Relaxed structures: RhCoCu2Al6

In RhCoCu2Al6, one Al atom in 18 (next to 6 Al, 1 Co, 1 Cu and 3 Rh) was replaced by Fe, Ge or Hg. All runs used one cell of 30 atoms, in which the atoms and the lattice relaxed.

RhCoCu2Al6 (P3m1), relaxed in PBEsol:
{"group": "P3m1", "cell": {"a": 4.062, "c": 10.07}, "sites": [["Al", "1a", 0, 0, 0.3305], ["Al", "1a", 0, 0, 0.8126], ["Al", "1b", "1/3", "2/3", 0.5127], ["Al", "1b", "1/3", "2/3", 0.9984], ["Al", "1c", "2/3", "1/3", 0.1789], ["Al", "1c", "2/3", "1/3", 0.6708], ["Co", "1a", 0, 0, 0.58], ["Cu", "1a", 0, 0, 0.0687], ["Cu", "1c", "2/3", "1/3", 0.9256], ["Rh", "1c", "2/3", "1/3", 0.4217]]}

RhCoCu2Al6 (P3m1), relaxed in HSE06:
{"group": "P3m1", "cell": {"a": 4.066, "c": 10.144}, "sites": [["Al", "1a", 0, 0, 0.3346], ["Al", "1a", 0, 0, 0.8094], ["Al", "1b", "1/3", "2/3", 0.513], ["Al", "1b", "1/3", "2/3", 0.9989], ["Al", "1c", "2/3", "1/3", 0.1811], ["Al", "1c", "2/3", "1/3", 0.6676], ["Co", "1a", 0, 0, 0.5805], ["Cu", "1a", 0, 0, 0.0672], ["Cu", "1c", "2/3", "1/3", 0.9262], ["Rh", "1c", "2/3", "1/3", 0.4215]]}

Fe substituting for Al (next to 6 Al, 1 Co, 1 Cu and 3 Rh) in RhCoCu2Al6 (P3m1), 1 in 18, spin-polarized, relaxed in PBEsol:
{"group": "P31m", "cell": {"a": 7.043, "c": 10.006}, "sites": [["Al", "1a", 0, 0, 0.8128], ["Al", "2b", "1/3", "2/3", 0.3298], ["Al", "2b", "1/3", "2/3", 0.8135], ["Al", "3c", 0, 0.3345, 0], ["Al", "3c", 0, 0.3351, 0.509], ["Al", "3c", 0, 0.6656, 0.6717], ["Al", "3c", 0, 0.6742, 0.1802], ["Co", "1a", 0, 0, 0.575], ["Co", "2b", "1/3", "2/3", 0.5794], ["Cu", "1a", 0, 0, 0.0697], ["Cu", "2b", "1/3", "2/3", 0.0704], ["Cu", "3c", 0, 0.6673, 0.9258], ["Fe", "1a", 0, 0, 0.3267], ["Rh", "3c", 0, 0.6703, 0.4232]]}

Fe substituting for Al (next to 6 Al, 1 Co, 1 Cu and 3 Rh) in RhCoCu2Al6 (P3m1), 1 in 18, spin-polarized, relaxed in r2SCAN:
{"group": "P31m", "cell": {"a": 7.061, "c": 10.033}, "sites": [["Al", "1a", 0, 0, 0.8138], ["Al", "2b", "1/3", "2/3", 0.3305], ["Al", "2b", "1/3", "2/3", 0.8133], ["Al", "3c", 0, 0.3336, 0.0003], ["Al", "3c", 0, 0.335, 0.5103], ["Al", "3c", 0, 0.6652, 0.6711], ["Al", "3c", 0, 0.6683, 0.1786], ["Co", "1a", 0, 0, 0.577], ["Co", "2b", "1/3", "2/3", 0.58], ["Cu", "1a", 0, 0, 0.0712], ["Cu", "2b", "1/3", "2/3", 0.0694], ["Cu", "3c", 0, 0.6669, 0.9251], ["Fe", "1a", 0, 0, 0.3298], ["Rh", "3c", 0, 0.669, 0.422]]}

Fe substituting for Al (next to 6 Al, 1 Co, 1 Cu and 3 Rh) in RhCoCu2Al6 (P3m1), 1 in 18, spin-polarized, relaxed in HSE06 (doubtful):
{"group": "P31m", "cell": {"a": 7.167, "c": 10.082}, "sites": [["Al", "1a", 0, 0, 0.8215], ["Al", "2b", "1/3", "2/3", 0.3289], ["Al", "2b", "1/3", "2/3", 0.8221], ["Al", "3c", 0, 0.3334, 0.0077], ["Al", "3c", 0, 0.3341, 0.4815], ["Al", "3c", 0, 0.6662, 0.6733], ["Al", "3c", 0, 0.6697, 0.183], ["Co", "1a", 0, 0, 0.5801], ["Co", "2b", "1/3", "2/3", 0.5819], ["Cu", "1a", 0, 0, 0.0695], ["Cu", "2b", "1/3", "2/3", 0.0706], ["Cu", "3c", 0, 0.6664, 0.9276], ["Fe", "1a", 0, 0, 0.3259], ["Rh", "3c", 0, 0.6665, 0.4256]]}

Ge substituting for Al (next to 6 Al, 1 Co, 1 Cu and 3 Rh) in RhCoCu2Al6 (P3m1), 1 in 18, relaxed in PBEsol:
{"group": "P31m", "cell": {"a": 7.042, "c": 10.033}, "sites": [["Al", "1a", 0, 0, 0.812], ["Al", "2b", "1/3", "2/3", 0.3316], ["Al", "2b", "1/3", "2/3", 0.8134], ["Al", "3c", 0, 0.3339, 0.9964], ["Al", "3c", 0, 0.3377, 0.5163], ["Al", "3c", 0, 0.6645, 0.1779], ["Al", "3c", 0, 0.6678, 0.671], ["Co", "1a", 0, 0, 0.5775], ["Co", "2b", "1/3", "2/3", 0.5802], ["Cu", "1a", 0, 0, 0.0678], ["Cu", "2b", "1/3", "2/3", 0.07], ["Cu", "3c", 0, 0.6679, 0.9258], ["Ge", "1a", 0, 0, 0.3269], ["Rh", "3c", 0, 0.6718, 0.421]]}

Ge substituting for Al (next to 6 Al, 1 Co, 1 Cu and 3 Rh) in RhCoCu2Al6 (P3m1), 1 in 18, relaxed in r2SCAN:
{"group": "P31m", "cell": {"a": 7.054, "c": 10.044}, "sites": [["Al", "1a", 0, 0, 0.812], ["Al", "2b", "1/3", "2/3", 0.3322], ["Al", "2b", "1/3", "2/3", 0.8134], ["Al", "3c", 0, 0.334, 0.9964], ["Al", "3c", 0, 0.3379, 0.5169], ["Al", "3c", 0, 0.6644, 0.1777], ["Al", "3c", 0, 0.6678, 0.6706], ["Co", "1a", 0, 0, 0.578], ["Co", "2b", "1/3", "2/3", 0.5808], ["Cu", "1a", 0, 0, 0.0676], ["Cu", "2b", "1/3", "2/3", 0.0703], ["Cu", "3c", 0, 0.668, 0.9255], ["Ge", "1a", 0, 0, 0.3266], ["Rh", "3c", 0, 0.6718, 0.4204]]}

Ge substituting for Al (next to 6 Al, 1 Co, 1 Cu and 3 Rh) in RhCoCu2Al6 (P3m1), 1 in 18, relaxed in HSE06:
{"group": "P31m", "cell": {"a": 7.052, "c": 10.091}, "sites": [["Al", "1a", 0, 0, 0.8092], ["Al", "2b", "1/3", "2/3", 0.3355], ["Al", "2b", "1/3", "2/3", 0.8102], ["Al", "3c", 0, 0.3339, 0.9963], ["Al", "3c", 0, 0.3374, 0.5166], ["Al", "3c", 0, 0.6651, 0.1802], ["Al", "3c", 0, 0.6678, 0.668], ["Co", "1a", 0, 0, 0.5782], ["Co", "2b", "1/3", "2/3", 0.5805], ["Cu", "1a", 0, 0, 0.0666], ["Cu", "2b", "1/3", "2/3", 0.0687], ["Cu", "3c", 0, 0.6678, 0.9264], ["Ge", "1a", 0, 0, 0.3311], ["Rh", "3c", 0, 0.6715, 0.4209]]}

Hg substituting for Al (next to 6 Al, 1 Co, 1 Cu and 3 Rh) in RhCoCu2Al6 (P3m1), 1 in 18, relaxed in PBEsol:
{"group": "P31m", "cell": {"a": 7.066, "c": 10.118}, "sites": [["Al", "1a", 0, 0, 0.808], ["Al", "2b", "1/3", "2/3", 0.3337], ["Al", "2b", "1/3", "2/3", 0.8143], ["Al", "3c", 0, 0.3316, 0.5155], ["Al", "3c", 0, 0.3362, 0.997], ["Al", "3c", 0, 0.6584, 0.1798], ["Al", "3c", 0, 0.6639, 0.6728], ["Co", "1a", 0, 0, 0.5782], ["Co", "2b", "1/3", "2/3", 0.5834], ["Cu", "1a", 0, 0, 0.0499], ["Cu", "2b", "1/3", "2/3", 0.0707], ["Cu", "3c", 0, 0.6681, 0.926], ["Hg", "1a", 0, 0, 0.3058], ["Rh", "3c", 0, 0.6579, 0.4268]]}

Hg substituting for Al (next to 6 Al, 1 Co, 1 Cu and 3 Rh) in RhCoCu2Al6 (P3m1), 1 in 18, relaxed in r2SCAN:
{"group": "P31m", "cell": {"a": 7.079, "c": 10.133}, "sites": [["Al", "1a", 0, 0, 0.8081], ["Al", "2b", "1/3", "2/3", 0.3343], ["Al", "2b", "1/3", "2/3", 0.8144], ["Al", "3c", 0, 0.3324, 0.5166], ["Al", "3c", 0, 0.3362, 0.997], ["Al", "3c", 0, 0.657, 0.1792], ["Al", "3c", 0, 0.6639, 0.6724], ["Co", "1a", 0, 0, 0.5789], ["Co", "2b", "1/3", "2/3", 0.584], ["Cu", "1a", 0, 0, 0.0498], ["Cu", "2b", "1/3", "2/3", 0.0706], ["Cu", "3c", 0, 0.668, 0.9255], ["Hg", "1a", 0, 0, 0.3054], ["Rh", "3c", 0, 0.658, 0.4263]]}

Hg substituting for Al (next to 6 Al, 1 Co, 1 Cu and 3 Rh) in RhCoCu2Al6 (P3m1), 1 in 18, relaxed in HSE06:
{"group": "P31m", "cell": {"a": 7.07, "c": 10.217}, "sites": [["Al", "1a", 0, 0, 0.8056], ["Al", "2b", "1/3", "2/3", 0.3386], ["Al", "2b", "1/3", "2/3", 0.8108], ["Al", "3c", 0, 0.3314, 0.5158], ["Al", "3c", 0, 0.3359, 0.9975], ["Al", "3c", 0, 0.6551, 0.1822], ["Al", "3c", 0, 0.6642, 0.6694], ["Co", "1a", 0, 0, 0.5812], ["Co", "2b", "1/3", "2/3", 0.5844], ["Cu", "1a", 0, 0, 0.0492], ["Cu", "2b", "1/3", "2/3", 0.0682], ["Cu", "3c", 0, 0.6677, 0.9265], ["Hg", "1a", 0, 0, 0.3063], ["Rh", "3c", 0, 0.6573, 0.4267]]}
